Relaxed structures: Ta4Cu3

In Ta4Cu3, a fraction x of the Cu atoms was replaced by Ni. Every composition used one cell of 7 atoms with 3 of these sites, and the atoms and the lattice relaxed.

Ta4Cu3 (P6/mmm), relaxed in OFR2 (VASP):
{"group": "P6/mmm", "cell": {"a": 4.9, "c": 5.035}, "sites": [["Cu", "3g", 0, 0.5, 0.5], ["Ta", "2c", "1/3", "2/3", 0], ["Ta", "2e", 0, 0, 0.2429]]}

Ta4Cu2Ni (Cmmm), relaxed in r2SCAN (our DFT code):
{"group": "Cmmm", "cell": {"a": 4.921, "b": 8.462, "c": 5.023}, "sites": [["Cu", "4f", 0.25, 0.25, 0.5], ["Ni", "2c", 0, 0.5, 0.5], ["Ta", "4i", 0, 0.3344, 0], ["Ta", "4k", 0, 0, 0.2441]]}

Ta4Cu2Ni (Cmmm), relaxed in PBEsol (our DFT code):
{"group": "Cmmm", "cell": {"a": 4.882, "b": 8.413, "c": 5.01}, "sites": [["Cu", "4f", 0.25, 0.25, 0.5], ["Ni", "2c", 0, 0.5, 0.5], ["Ta", "4i", 0, 0.3342, 0], ["Ta", "4k", 0, 0, 0.2446]]}

Ta4Cu2Ni (Cmmm), relaxed in LDA (VASP):
{"group": "Cmmm", "cell": {"a": 4.838, "b": 8.35, "c": 4.984}, "sites": [["Cu", "4f", 0.25, 0.25, 0.5], ["Ni", "2c", 0, 0.5, 0.5], ["Ta", "4i", 0, 0.3342, 0], ["Ta", "4k", 0, 0, 0.245]]}

Ta4Cu2Ni (Cmmm), relaxed in OFR2 (VASP):
{"group": "Cmmm", "cell": {"a": 4.893, "b": 8.427, "c": 5.015}, "sites": [["Cu", "4f", 0.25, 0.25, 0.5], ["Ni", "2c", 0, 0.5, 0.5], ["Ta", "4i", 0, 0.3343, 0], ["Ta", "4k", 0, 0, 0.2444]]}

Ta4Cu2Ni (Cmmm), relaxed in HSE06 (our DFT code):
{"group": "Cmmm", "cell": {"a": 4.947, "b": 8.469, "c": 5.033}, "sites": [["Cu", "4f", 0.25, 0.25, 0.5], ["Ni", "2c", 0, 0.5, 0.5], ["Ta", "4i", 0, 0.3349, 0], ["Ta", "4k", 0, 0, 0.2428]]}

Ta4Cu2Ni (Cmmm), relaxed in HSEsol (our DFT code):
{"group": "Cmmm", "cell": {"a": 4.908, "b": 8.393, "c": 4.989}, "sites": [["Cu", "4f", 0.25, 0.25, 0.5], ["Ni", "2c", 0, 0.5, 0.5], ["Ta", "4i", 0, 0.3349, 0], ["Ta", "4k", 0, 0, 0.2433]]}

Ta4CuNi2 (Cmmm), relaxed in PBEsol (our DFT code):
{"group": "Cmmm", "cell": {"a": 4.861, "b": 8.385, "c": 4.985}, "sites": [["Cu", "2c", 0, 0.5, 0.5], ["Ni", "4f", 0.25, 0.25, 0.5], ["Ta", "4i", 0, 0.333, 0], ["Ta", "4k", 0, 0, 0.2461]]}

Ta4CuNi2 (Cmmm), relaxed in HSE06 (our DFT code):
{"group": "Cmmm", "cell": {"a": 4.9, "b": 8.44, "c": 5.011}, "sites": [["Cu", "2c", 0, 0.5, 0.5], ["Ni", "4f", 0.25, 0.25, 0.5], ["Ta", "4i", 0, 0.3324, 0], ["Ta", "4k", 0, 0, 0.2448]]}

Ta4CuNi2 (Cmmm), relaxed in HSEsol (our DFT code):
{"group": "Cmmm", "cell": {"a": 4.86, "b": 8.367, "c": 4.969}, "sites": [["Cu", "2c", 0, 0.5, 0.5], ["Ni", "4f", 0.25, 0.25, 0.5], ["Ta", "4i", 0, 0.3325, 0], ["Ta", "4k", 0, 0, 0.2453]]}

Ta4Ni3 (P6/mmm), relaxed in OFR2 (VASP):
{"group": "P6/mmm", "cell": {"a": 4.843, "c": 4.965}, "sites": [["Ni", "3g", 0, 0.5, 0.5], ["Ta", "2c", "1/3", "2/3", 0], ["Ta", "2e", 0, 0, 0.2469]]}

Ta4Ni3 (P6/mmm), relaxed in HSEsol (our DFT code):
{"group": "P6/mmm", "cell": {"a": 4.83, "c": 4.931}, "sites": [["Ni", "3g", 0, 0.5, 0.5], ["Ta", "2c", "1/3", "2/3", 0], ["Ta", "2e", 0, 0, 0.2465]]}
